Relaxed structures: Ga4Se3S

In Ga4Se3S, one Se atom in 12 (site 2 of 3) was replaced by As, Br or I. All runs used one cell of 32 atoms, in which the atoms and the lattice relaxed.

As substituting for Se (site 2 of 3) in Ga4Se3S (P3m1), 1 in 12, spin-polarized, relaxed in PBE+D3(BJ) (GPAW):
{"group": "P3m1", "cell": {"a": 7.517, "c": 15.566}, "sites": [["As", "1a", 0, 0, 0.0927], ["Ga", "1a", 0, 0, 0.6702], ["Ga", "1a", 0, 0, 0.8275], ["Ga", "1b", "1/3", "2/3", 0.1745], ["Ga", "1b", "1/3", "2/3", 0.3323], ["Ga", "3d", 0.3179, 0.159, 0.1724], ["Ga", "3d", 0.3325, 0.1663, 0.3309], ["Ga", "3d", 0.5002, 0.0005, 0.8283], ["Ga", "3d", 0.5003, 0.0006, 0.6706], ["S", "1a", 0, 0, 0.3986], ["S", "3d", 0.5001, 0.0003, 0.3977], ["Se", "1b", "1/3", "2/3", 0.5949], ["Se", "1b", "1/3", "2/3", 0.9041], ["Se", "3d", 0.3323, 0.1661, 0.9045], ["Se", "3d", 0.3335, 0.1668, 0.5943], ["Se", "3d", 0.5012, 0.0024, 0.1029]]}

Br substituting for Se (site 2 of 3) in Ga4Se3S (P3m1), 1 in 12, spin-polarized, relaxed in PBE+D3(BJ) (GPAW):
{"group": "P3m1", "cell": {"a": 7.503, "c": 15.886}, "sites": [["Br", "1a", 0, 0, 0.1129], ["Ga", "1a", 0, 0, 0.6696], ["Ga", "1a", 0, 0, 0.8238], ["Ga", "1b", "1/3", "2/3", 0.1775], ["Ga", "1b", "1/3", "2/3", 0.3328], ["Ga", "3d", 0.3385, 0.1692, 0.3343], ["Ga", "3d", 0.3795, 0.1897, 0.1817], ["Ga", "3d", 0.5002, 0.0005, 0.6697], ["Ga", "3d", 0.5004, 0.0008, 0.8239], ["S", "1a", 0, 0, 0.3938], ["S", "3d", 0.002, 0.501, 0.3981], ["Se", "1b", "1/3", "2/3", 0.5949], ["Se", "1b", "1/3", "2/3", 0.899], ["Se", "3d", 0.0061, 0.5031, 0.0968], ["Se", "3d", 0.3328, 0.1664, 0.8997], ["Se", "3d", 0.3331, 0.1665, 0.5944]]}

I substituting for Se (site 2 of 3) in Ga4Se3S (P3m1), 1 in 12, spin-polarized, relaxed in PBE+D3(BJ) (GPAW):
{"group": "P3m1", "cell": {"a": 7.534, "c": 15.904}, "sites": [["Ga", "1a", 0, 0, 0.6685], ["Ga", "1a", 0, 0, 0.8226], ["Ga", "1b", "1/3", "2/3", 0.1795], ["Ga", "1b", "1/3", "2/3", 0.3347], ["Ga", "3d", 0.0012, 0.5006, 0.6685], ["Ga", "3d", 0.0014, 0.5007, 0.8228], ["Ga", "3d", 0.3371, 0.1686, 0.3378], ["Ga", "3d", 0.3672, 0.1836, 0.1831], ["I", "1a", 0, 0, 0.094], ["S", "1a", 0, 0, 0.397], ["S", "3d", 0.0039, 0.5019, 0.4], ["Se", "1b", "1/3", "2/3", 0.5928], ["Se", "1b", "1/3", "2/3", 0.8994], ["Se", "3d", 0.0049, 0.5024, 0.0999], ["Se", "3d", 0.3331, 0.1666, 0.594], ["Se", "3d", 0.3334, 0.1667, 0.8977]]}
